Relaxed structures: InAl3P4

Films of InAl3P4 with (11-20) faces were cut to different thicknesses. Each has the bulk's composition, and bare surfaces. The in-plane lattice was held at the bulk's, and all atoms relaxed.

InAl3P4 (P3m1), relaxed in PBE (GPAW):
{"group": "P3m1", "cell": {"a": 3.963, "c": 13.042}, "sites": [["Al", "1a", 0, 0, 0.2501], ["Al", "1c", "2/3", "1/3", 0.0073], ["Al", "1c", "2/3", "1/3", 0.4922], ["In", "1a", 0, 0, 0.7519], ["P", "1a", 0, 0, 0.4337], ["P", "1a", 0, 0, 0.949], ["P", "1c", "2/3", "1/3", 0.1911], ["P", "1c", "2/3", "1/3", 0.6746]]}

The (11-20) surface of InAl3P4 (P3m1), 4.0 Å film, relaxed in PBE (GPAW):
16
Lattice="13.0423 0 0 0 6.8638 0 0 0 14.9814" pbc="T T F"
P 4.351 5.729 6.147
P 0.818 3.497 6.361
P 7.467 3.456 6.397
P 10.674 5.638 6.397
In 3.197 3.741 7.149
Al 6.451 5.417 7.115
Al 9.631 3.726 7.195
Al 12.84 5.403 7.21
In 3.197 0.309 7.832
Al 9.631 0.294 7.787
Al 12.84 1.971 7.771
Al 6.451 1.985 7.867
P 7.467 0.024 8.585
P 0.818 0.065 8.621
P 10.674 2.206 8.584
P 4.351 2.297 8.834

The (11-20) surface of InAl3P4 (P3m1), 5.9 Å film, relaxed in PBE (GPAW):
24
Lattice="13.0423 0 0 0 6.8638 0 0 0 16.9628" pbc="T T F"
P 4.29 5.924 6.161
P 0.678 3.298 6.351
P 7.418 3.316 6.381
P 10.59 5.815 6.386
In 3.124 3.775 6.707
Al 9.624 3.772 6.924
Al 6.438 5.368 6.879
Al 12.795 5.351 6.934
Al 0.05 2.348 8.481
P 4.311 2.343 8.481
P 10.641 2.254 8.481
Al 6.743 2.354 8.481
In 3.463 6.794 8.481
Al 9.888 6.774 8.481
P 0.801 6.858 8.481
P 7.437 6.857 8.481
Al 9.624 3.772 10.038
Al 12.795 5.351 10.029
Al 6.438 5.368 10.084
In 3.124 3.775 10.256
P 0.678 3.298 10.612
P 7.418 3.316 10.582
P 10.59 5.815 10.577
P 4.29 5.924 10.802

The (11-20) surface of InAl3P4 (P3m1), 7.9 Å film, relaxed in PBE (GPAW):
32
Lattice="13.0423 0 0 0 6.8638 0 0 0 18.9442" pbc="T T F"
P 4.293 5.875 6.087
P 0.664 3.339 6.363
P 7.413 3.346 6.411
P 10.574 5.787 6.402
In 3.1 3.791 6.79
Al 6.394 5.359 6.969
Al 9.587 3.795 7.062
Al 12.746 5.338 7.059
In 3.376 6.834 8.287
Al 0.018 2.31 8.406
Al 6.69 2.309 8.412
Al 9.848 6.822 8.405
P 0.772 0.002 8.509
P 4.286 2.328 8.481
P 10.631 2.259 8.525
P 7.424 6.859 8.497
P 0.772 3.433 10.436
P 7.424 3.427 10.447
P 10.631 5.69 10.42
Al 9.848 3.39 10.54
Al 0.018 5.742 10.538
Al 6.69 5.741 10.533
P 4.286 5.76 10.463
In 3.376 3.402 10.657
Al 9.587 0.363 11.882
Al 12.746 1.906 11.886
Al 6.394 1.927 11.975
In 3.1 0.359 12.154
P 10.574 2.355 12.542
P 7.413 6.778 12.534
P 0.664 6.771 12.581
P 4.293 2.443 12.858

The (11-20) surface of InAl3P4 (P3m1), 9.9 Å film, relaxed in PBE (GPAW):
40
Lattice="13.0423 0 0 0 6.8638 0 0 0 20.9257" pbc="T T F"
P 4.282 5.897 6.082
P 0.637 3.334 6.382
P 7.4 3.341 6.424
P 10.553 5.801 6.435
In 3.08 3.804 6.72
Al 6.377 5.355 6.961
Al 9.571 3.8 7.059
Al 12.727 5.339 7.056
In 3.368 6.824 8.307
P 4.285 2.314 8.373
Al 6.685 2.313 8.437
Al 13.039 2.314 8.441
P 0.765 0.013 8.489
P 7.412 0.001 8.489
P 10.619 2.248 8.505
Al 9.832 6.818 8.454
P 0.729 3.415 10.463
In 3.315 3.4 10.463
P 7.423 3.41 10.463
Al 9.841 3.415 10.463
Al 6.657 5.709 10.463
P 10.613 5.717 10.463
Al 13.039 5.723 10.463
P 4.265 5.755 10.463
P 0.765 0.013 12.437
P 7.412 0.001 12.436
P 10.619 2.248 12.421
Al 6.685 2.313 12.489
Al 13.039 2.314 12.485
Al 9.832 6.818 12.471
P 4.285 2.314 12.553
In 3.368 6.824 12.619
Al 9.571 3.8 13.867
Al 12.727 5.339 13.87
Al 6.377 5.355 13.964
In 3.08 3.804 14.205
P 0.637 3.334 14.544
P 7.4 3.341 14.502
P 10.553 5.801 14.491
P 4.282 5.897 14.844
